Er9Fe10Ge10 (Immm)

The starting structure is Materials Project mp-1194174.

Method
VASP relaxed the atoms and the lattice in PBE, with PBE PAW potentials (Fe_pv, Ge_d, Er_3), a 520 eV cutoff, Gaussian smearing of 0.1 eV and 5×5×5 k-points along the computed cell's own vectors. The spins are collinear and spin–orbit coupling is left out, so no moment has an orbital part. An atom's moment is the part within a sphere round it, so the atoms' moments needn't add up to the cell's. In a test, such moments on V to Ni lay typically 0.2 to 0.4 μB from measured ordered moments. In a test, a search of spin orders like the one below ended with antiparallel spins for three in four known antiferromagnets, and with parallel ones for seven in eight ferromagnets.

Computing times, on virtual CPUs of a shared Intel Xeon server
Method | k-points | Work | Runs | Total CPU time
PBE (VASP) | 5×5×5 | 1 cell of 29 atoms, relaxed | 8 | 53 h
A total includes any relaxation, mostly from another method's geometry, and further runs for band edges, spin states, other properties or references, whose cells and meshes can differ.

The 4f electrons of Er are frozen in the core, as in Er³⁺, so no computed moment includes theirs. By Hund's rules the free ion has 9 μB, from spin and orbit together, and a crystal's field can lower that. The PBE formation energy is against the pure elements, each relaxed by the same method, and has no fitted corrections. In a test on known compounds, such values lay typically 0.05 eV per atom from measured enthalpies, and over 0.18 in one case of ten. It doesn't show whether the crystal is stable against other compounds.

Structure
The crystal is orthorhombic (Immm). Its 29-atom cell in JSON:
{"lattice_angstrom": [[5.3822, 0.0, 0.0], [-2.6911, 6.6369, 7.0046], [2.6911, -6.6369, 7.0046]], "species": ["Fe", "Fe", "Fe", "Fe", "Fe", "Fe", "Fe", "Fe", "Fe", "Fe", "Ge", "Ge", "Ge", "Ge", "Ge", "Ge", "Ge", "Ge", "Ge", "Ge", "Er", "Er", "Er", "Er", "Er", "Er", "Er", "Er", "Er"], "fractional": [[0.3904, 0.7973, 0.5096], [0.1027, 0.2027, 0.4904], [0.8973, 0.4904, 0.2027], [0.6096, 0.5096, 0.7973], [0.6096, 0.2027, 0.4904], [0.8973, 0.7973, 0.5096], [0.1027, 0.5096, 0.7973], [0.3904, 0.4904, 0.2027], [0.0, 0.5982, 0.5982], [0.0, 0.4018, 0.4018], [0.2469, 0.0, 0.0], [0.7531, 0.0, 0.0], [0.2115, 0.0065, 0.5834], [0.7885, 0.9935, 0.4166], [0.2115, 0.4166, 0.9935], [0.7885, 0.5834, 0.0065], [0.5, 0.7087, 0.7087], [0.5, 0.2913, 0.2913], [0.8301, 0.3301, 0.6699], [0.1699, 0.6699, 0.3301], [0.6463, 0.0111, 0.7184], [0.3537, 0.9889, 0.2816], [0.6463, 0.2816, 0.9889], [0.3537, 0.7184, 0.0111], [0.0, 0.8051, 0.8051], [0.0, 0.1949, 0.1949], [0.2188, 0.2188, 0.7812], [0.7812, 0.7812, 0.2188], [0.5, 0.5, 0.5]]}

Spin moments in μB, without the 4f electrons of Er, in the same order of atoms:
PBE: 1.81 −1.81 −1.81 1.81 −1.81 1.81 1.81 −1.81 2.25 −2.25 0.00 0.00 0.00 0.00 0.00 0.00 −0.04 0.04 0.00 0.00 0.00 0.00 0.00 0.00 −0.16 0.16 0.00 0.00 0.00

Results
Property | Method and value
Net spin moment of the 29-atom cell, without the 4f electrons of Er | PBE gives 0.00 μB
Formation energy | PBE gives −0.546 eV/atom
Volume | PBE gives 17.26 Å³ per atom

In PBE the state given has antiparallel spins that cancel, and no gap or one of under 0.1 eV. Its spins started with sizes of 3 μB on Fe. The crystal was first relaxed from a start with parallel spins, and two other patterns of signs were then tried at that geometry. The lower lay 7 meV per atom of Fe below the first state, so it was relaxed in its turn and is the one given. The first had parallel spins, with a net moment of 15.66 μB for this cell. So small a difference leaves the true order open. The relaxation kept the symmetry of the atoms and their starting spins. Any distortions of under 0.02 Å were then averaged out.